TiYAl2O6 (Imm2)

This crystal was built from LaYAl2O6 (Imm2; itself made from LaAlO3 by substitution) by replacing La by Ti.

Method
We optimised the atoms and lattice with plane-wave PBE in our DFT code, keeping the symmetry. We then ran the hybrid HSE06 (our DFT code) and local-orbital PBE+U (SIESTA; U = 3.5 eV on Ti 3d) on the result.

Computing times, on virtual CPUs of a shared Intel Xeon (Granite Rapids) server
Method | k-points | One run
PBE (our DFT code) | 6×6×6 | 2 min on 1 CPU
PBE+U (SIESTA) | 6×6×6 | not given
HSE06 (our DFT code) | 4×4×4 | 3.9 min on 2 CPUs
One run is the wall time to compute the 10-atom cell from scratch, at fixed geometry with those k-points, plus any analysis of its bands, orbitals and charges, which differs between methods.

A machine-learned potential finds that this structure, once disturbed, distorts and gains at least 8 meV per atom. Bulk TiYAl2O6 was computed with parallel spins. At its relaxed geometry under PBE, the lower of two antiparallel starts ends within 15 meV per magnetic atom, so the true order is left open.

Structure
The crystal is orthorhombic (Imm2). Its primitive cell in POSCAR format:
TiYAl2O6
1.0
-2.6339 3.7221 2.554
2.6339 -3.7221 2.554
2.6339 3.7221 -2.554
O Al Y Ti
6 2 1 1
Direct
0.5782 0.5257 0.579
0.5782 0.9992 0.0524
0.9468 0.5257 0.9476
0.9468 0.9992 0.421
0.1006 0.6006 0.5
0.3549 0.3549 0
0.2463 0.5019 0.7443
0.7576 0.5019 0.2557
0.5211 0.0211 0.5
0.9698 0.9698 0

Properties
Property | PBE | HSE06 | PBE+U
Band gap (eV) | 0.36 | 2.97 | 2.32
Formation energy (eV/atom) | −2.971 | n/a | n/a
Spin moment per atom (μB) | 0.10 | 0.10 | 0.10
Volume per atom (Å³) | 10.02 | n/a | n/a
Bulk modulus (GPa) | 183 | n/a | n/a

In PBE the valence edge is mainly Ti d; the conduction edge is mainly Ti d.

Stability
At 0 K, PBE finds no imaginary vibration at the zone centre, though the machine-learned potential MACE-MPA-0+D3(BJ) finds it unstable, with imaginary vibration at the zone centre (down to 141i cm⁻¹).